Relaxed structures: Ti2Pd5

Films of Ti2Pd5 with (001) faces were cut to different thicknesses. Each has the bulk's composition, and bare surfaces. Indices refer to the conventional cell of the ordered crystal (C2/c). On the hexagonal axes of the simpler crystal in which Ti and Pd aren't told apart, (001) is of the type {11-23}. The in-plane lattice was held at the bulk's, and all atoms relaxed.

Ti2Pd5 (C2/c), relaxed in PBEsol:
{"group": "C2/c", "cell": {"a": 12.417, "b": 4.692, "c": 7.126, "beta": 94.83}, "sites": [["Pd", "4e", 0, 0.3, 0.75], ["Pd", "8f", 0.1306, 0.3157, 0.4585], ["Pd", "8f", 0.2123, 0.1738, 0.8203], ["Ti", "8f", 0.0857, 0.1888, 0.104]]}

The (001) surface of Ti2Pd5 (C2/c), 3.5 Å film, relaxed in r2SCAN:
7
Lattice="6.716 0.0314 0 -1.6575 4.3864 0 0 0 15.9604" pbc="T T F"
Pd 4.319 2.551 6.55
Ti -0.25 3.917 7.212
Pd 2.145 4.37 7.47
Pd 6.163 1.049 8.007
Pd 1.934 1.788 8.447
Ti 4.026 3.044 8.757
Pd -0.148 3.374 9.42

The (001) surface of Ti2Pd5 (C2/c), 3.5 Å film, relaxed in PBEsol:
7
Lattice="6.6363 -0.0004 0 -1.6586 4.3896 0 0 0 15.9604" pbc="T T F"
Pd 4.156 2.471 6.614
Ti -0.35 3.96 7.159
Pd 2.114 4.28 7.521
Pd 6.068 1.091 7.967
Pd 1.944 1.703 8.452
Ti 4 3.098 8.802
Pd -0.054 3.383 9.347

The (001) surface of Ti2Pd5 (C2/c), 7.1 Å film, relaxed in r2SCAN:
14
Lattice="6.716 0.0314 0 -1.6575 4.3864 0 0 0 19.5099" pbc="T T F"
Pd 4.183 2.728 6.761
Ti -0.278 3.819 7.218
Pd 2.052 4.361 7.323
Pd 6.148 1.09 7.709
Pd 1.957 1.814 8.385
Ti 4.238 3.008 9.203
Pd 0.159 3.609 9.581
Pd 4.333 0.595 9.928
Ti 0.254 1.195 10.307
Pd 2.536 2.39 11.125
Pd 5.06 3.145 11.801
Pd 0.783 4.229 12.187
Ti 4.77 0.384 12.292
Pd 0.309 1.475 12.749

The (001) surface of Ti2Pd5 (C2/c), 7.1 Å film, relaxed in PBEsol:
14
Lattice="6.6363 -0.0004 0 -1.6586 4.3896 0 0 0 19.5099" pbc="T T F"
Pd 4.096 2.642 6.747
Ti -0.368 3.886 7.177
Pd 2.042 4.269 7.426
Pd 6.045 1.135 7.811
Pd 1.957 1.709 8.404
Ti 4.115 3.068 9.161
Pd 0.171 3.501 9.506
Pd 4.248 0.677 10.004
Ti 0.304 1.11 10.349
Pd 2.462 2.469 11.106
Pd 5.01 3.042 11.699
Pd 0.719 4.298 12.084
Ti 4.787 0.291 12.333
Pd 0.323 1.536 12.763

The (001) surface of Ti2Pd5 (C2/c), 10.6 Å film, relaxed in r2SCAN:
21
Lattice="6.716 0.0314 0 -1.6575 4.3864 0 0 0 23.0591" pbc="T T F"
Pd 4.164 2.693 6.651
Ti -0.328 3.866 7.138
Pd 2.077 4.317 7.459
Pd 6.12 1.125 7.742
Pd 1.936 1.732 8.328
Ti 4.164 3.004 9.059
Pd 0.167 3.52 9.487
Pd 4.441 0.657 10.086
Ti 0.317 1.102 10.396
Pd 2.46 2.49 10.989
Pd 5.125 2.959 11.529
Pd 0.717 4.338 12.071
Ti 4.9 0.326 12.664
Pd 0.443 1.653 12.974
Pd 3.414 2.24 13.571
Ti -0.901 3.596 14
Pd 1.61 4.117 14.732
Pd 5.59 0.927 15.317
Pd 1.453 1.577 15.6
Ti 3.556 2.83 15.921
Pd -0.696 3.364 16.409

The (001) surface of Ti2Pd5 (C2/c), 10.6 Å film, relaxed in PBEsol:
21
Lattice="6.6363 -0.0004 0 -1.6586 4.3896 0 0 0 23.0591" pbc="T T F"
Pd 4.075 2.6 6.704
Ti -0.402 3.889 7.161
Pd 2.044 4.24 7.487
Pd 6.028 1.145 7.844
Pd 1.936 1.665 8.394
Ti 4.069 3.059 9.091
Pd 0.165 3.466 9.487
Pd 4.307 0.679 10.072
Ti 0.324 1.063 10.448
Pd 2.414 2.531 11.022
Pd 5.066 2.889 11.529
Pd 0.655 4.374 12.037
Ti 4.853 0.264 12.611
Pd 0.46 1.734 12.988
Pd 3.383 2.172 13.572
Ti -0.934 3.676 13.968
Pd 1.587 4.041 14.666
Pd 5.497 0.944 15.214
Pd 1.462 1.511 15.572
Ti 3.528 2.867 15.898
Pd -0.636 3.328 16.355
